Computed properties of V4ZnAlC2 (P-6m2)

The starting structure is a calculated one from the Open Quantum Materials Database.

How was it computed?
Structure relaxed by r2SCAN in our DFT code. Also run on that structure: RPA@r2SCAN (VASP). Relaxed separately: the hybrid HSE06 (our DFT code) and PBEsol (our DFT code).

Computing times, on virtual CPUs of a shared AMD EPYC server
Method | k-points | One run
r2SCAN (our DFT code) | 16×16×3 | 45 s on 1 CPU
PBEsol (our DFT code) | 16×16×3 | 29 s on 1 CPU
r2SCAN+rVV10 (our DFT code) | 16×16×3 | 30 s on 1 CPU
MS1 (VASP) | 16×16×3 | not given
HSEsol (our DFT code) | 13×13×3 | 39 s on 6 CPUs
HSE06 (our DFT code) | 13×13×3 | 37 s on 6 CPUs
RPA@r2SCAN (VASP) | n/a | not given
PBEsol+DMFT (w2dynamics) | 20×20×4 | not given
One run is the wall time to compute the 8-atom cell from scratch, at fixed geometry with those k-points, plus any analysis of its bands, orbitals and charges, which differs between methods. The RPA's time for a cell covers about twenty starts of its program, on the primitive cell and several k-meshes, which count as one run. DMFT's k-points and times are for primitive cells, which can have fewer atoms, and one run covers its bands and all the iterations of its loop.

The formation energy's elemental references include diamond-cubic C. The RPA's numerical error is about 5 meV per atom in a crystal with a clear gap and 15 in one without, or at times three times that, so it doesn't resolve smaller differences. HSE06 tends to make a metal's bands too wide and its moments too large, so a GGA is often nearer to measurement. The density of states is a broadened average over interpolated bands, and can be 20% or more from the value at the Fermi level itself.

Where are the atoms?
Hexagonal, P-6m2 (No. 187), with a = 2.897 Å, c = 13.043 Å
C 2h (1/3, 2/3, 0.2480)
Al 1b (0, 0, 1/2)
V 2i (2/3, 1/3, 0.3341), 2g (0, 0, 0.1653)
Zn 1e (2/3, 1/3, 0)

What is known of its stability?
At 0 K, PBEsol finds no imaginary vibration at the zone centre.

What does the calculation predict?
Property | r2SCAN | HSE06 | PBEsol | RPA@r2SCAN
Formation energy (eV/atom) | −0.534 | −0.555 | −0.503 | −0.465
Volume per atom (Å³) | 11.85 | 11.69 | 11.68 | n/a
Bulk modulus (GPa) | 177 | 180 | 178 | n/a
Density of states at E_F (states/eV per atom) | 0.60 | 0.42 | 0.56 | n/a
Shear modulus (GPa) | 120 | 123 | 123 | n/a
Debye temperature from elasticity (K) | 668 | 676 | 676 | n/a
Highest phonon at Γ (cm⁻¹) | n/a | 726 | 736 | n/a

It has no band gap in r2SCAN, and the states at the Fermi level are mainly V d. It has none in HSEsol or HSE06 either. The machine-learned potential SevenNet-0 disagrees on the shear modulus, giving 52 GPa. Dynamical mean-field theory (PBEsol+DMFT in w2dynamics; U = 4.9 eV and J = 0.64 eV on V d) describes the paramagnet at 600 K. Such results depend on U and J. The paramagnet is a Fermi liquid. It has a mass enhancement of 1.2 and no large unscreened d moment.